Computed properties of In3Ga2ScN6 (Pmm2)

This crystal was modelled from Ga5AlN6 (Pmm2; itself made from GaN by substitution) by replacing Al by Sc, then replacing 60% of the Ga by In in an ordered pattern.

Method
The geometry is from HSE06 (VASP, 520 eV cutoff) under symmetry constraints. Values from r2SCAN (VASP) and the machine-learned potential MACE-MPA-0 follow a separate relaxation.

Computing times, on virtual CPUs of a shared Intel Xeon server
Method | k-points | One run
HSE06 (VASP) | 4×2×3 | 14 min on 16 CPUs
r2SCAN (VASP) | 8×3×6 | 2.4 min on 4 CPUs
SCAN (VASP) | 8×3×6 | 7.2 min on 2 CPUs
r2SCANh (VASP) | 5×2×3 | 6.3 min on 16 CPUs
MACE-MPA-0 | n/a | under 1 s on 1 CPU
One run is the wall time to compute the 12-atom cell from scratch, at fixed geometry with those k-points, plus any analysis of its bands, orbitals and charges, which differs between methods. Semilocal runs correct the energies, forces and stresses of HSE06 (VASP) for a coarse k-mesh, and a single run's time leaves them out.

The HSE06 k-mesh is coarse, which can put its gap about 0.1 eV off.

Structure
data_In3Ga2ScN6
_symmetry_space_group_name_H-M 'Pmm2'
_symmetry_Int_Tables_number 25
_cell_length_a 3.39
_cell_length_b 10.247
_cell_length_c 4.784
_cell_angle_alpha 90
_cell_angle_beta 90
_cell_angle_gamma 90
loop_
_atom_site_label
_atom_site_fract_x
_atom_site_fract_y
_atom_site_fract_z
N1 0 0.1635 0.717
N2 0.5 0.3223 0.2743
N3 0 0.5 0.7499
N4 0.5 0 0.2744
Sc1 0.5 0.5 0.5016
In1 0 0 0.9983
Ga1 0.5 0.1617 0.4965
In2 0 0.326 0.0002

Stability
At 0 K, MACE-MPA-0 finds no imaginary vibration in a supercell of 48 atoms. Its HSE06 energy of mixing from Ga5ScN6 and In5ScN6 in the Pmm2 structure is +24 meV/atom.

Properties
Band gap (eV): HSE06 gives 1.82, r2SCAN gives 1.08
Formation energy (eV/atom): HSE06 gives −0.435, r2SCAN gives −0.553, MACE-MPA-0 gives −0.386
Volume per atom (Å³): HSE06 gives 13.85, r2SCAN gives 13.95, MACE-MPA-0 gives 14.32
Bulk modulus (GPa): MACE-MPA-0 gives 129
Harmonic-mean electron mass (m_e): r2SCAN gives 0.163
Harmonic-mean hole mass (m_e): r2SCAN gives 0.34

In HSE06 the gap is direct; the valence edge is mainly N p; the conduction edge is mainly N s and In s.